Relaxed structures: MgSn3O4

In a sheet of MgSn3O4, every Mg atom was replaced by Cu, Zn or Cd. Each began in the structure of MgSn3O4, and the atoms and the in-plane lattice relaxed within its symmetry.

A sheet of MgSn3O4, relaxed in r2SCAN (VASP):
8
Lattice="3.8873 0 0 0 7.4929 0 0 0 15.3035" pbc="T T F"
Sn 0 0 6.438
Mg 0 3.746 7.31
O 1.944 0 7.513
O 0 1.804 7.679
O 1.944 3.746 7.728
O 0 5.689 7.679
Sn 1.944 1.782 8.801
Sn 1.944 5.711 8.801

A sheet of MgSn3O4, relaxed in LAK (VASP):
8
Lattice="3.9177 0 0 0 7.5031 0 0 0 15.3035" pbc="T T F"
Sn 0 0 6.436
Mg 0 3.752 7.28
O 1.959 0 7.524
O 0 1.814 7.691
O 1.959 3.752 7.703
O 0 5.689 7.691
Sn 1.959 1.797 8.812
Sn 1.959 5.706 8.812

A sheet of CuSn3O4, relaxed in r2SCAN (VASP):
8
Lattice="3.9081 0 0 0 7.3006 0 0 0 15.3944" pbc="T T F"
Sn 0 0 6.471
Cu 0 3.65 7.494
O 1.954 0 7.577
O 1.954 3.65 7.716
O 0 1.779 7.788
O 0 5.522 7.788
Sn 1.954 1.753 8.892
Sn 1.954 5.548 8.892

A sheet of ZnSn3O4, relaxed in r2SCAN (VASP):
8
Lattice="3.981 0 0 0 7.317 0 0 0 15.3972" pbc="T T F"
Sn 0 0 6.509
Zn 0 3.659 7.374
O 1.99 0 7.552
O 0 1.748 7.822
O 1.99 3.659 7.771
O 0 5.569 7.822
Sn 1.99 1.739 8.89
Sn 1.99 5.578 8.89

A sheet of CdSn3O4, relaxed in r2SCAN (VASP):
8
Lattice="4.1764 0 0 0 7.2401 0 0 0 15.4547" pbc="T T F"
Sn 0 0 6.653
Cd 0 3.62 7.056
O 2.088 0 7.586
O 2.088 3.62 7.707
O 0 1.629 8.008
O 0 5.611 8.008
Sn 2.088 1.73 8.934
Sn 2.088 5.51 8.934

A sheet of CdSn3O4, relaxed in LAK (VASP):
8
Lattice="4.1292 0 0 0 7.4389 0 0 0 15.4547" pbc="T T F"
Sn 0 0 6.641
Cd 0 3.719 7.011
O 2.065 0 7.633
O 2.065 3.719 7.778
O 0 1.689 7.958
O 0 5.749 7.958
Sn 2.065 1.78 8.953
Sn 2.065 5.659 8.953

A sheet of CdSn3O4, held on the lattice of MgSn3O4, relaxed in r2SCAN (VASP):
8
Lattice="3.8865 0 0 0 7.4948 0 0 0 15.3035" pbc="T T F"
Sn 0 0 6.471
Cd 0 3.747 6.889
O 1.943 0 7.521
O 0 1.722 7.758
O 1.943 3.747 7.839
O 0 5.773 7.758
Sn 1.943 1.772 8.857
Sn 1.943 5.722 8.857

A sheet of CdSn3O4, held on the lattice of MgSn3O4, relaxed in PBEsol (Quantum ESPRESSO):
8
Lattice="3.883 0 0 0 7.5426 0 0 0 15.3035" pbc="T T F"
Sn 0 0 6.437
Cd 0 3.771 6.953
O 1.942 0 7.491
O 0 1.733 7.734
O 0 5.81 7.734
O 1.942 3.771 7.903
Sn 1.942 1.757 8.848
Sn 1.942 5.786 8.848
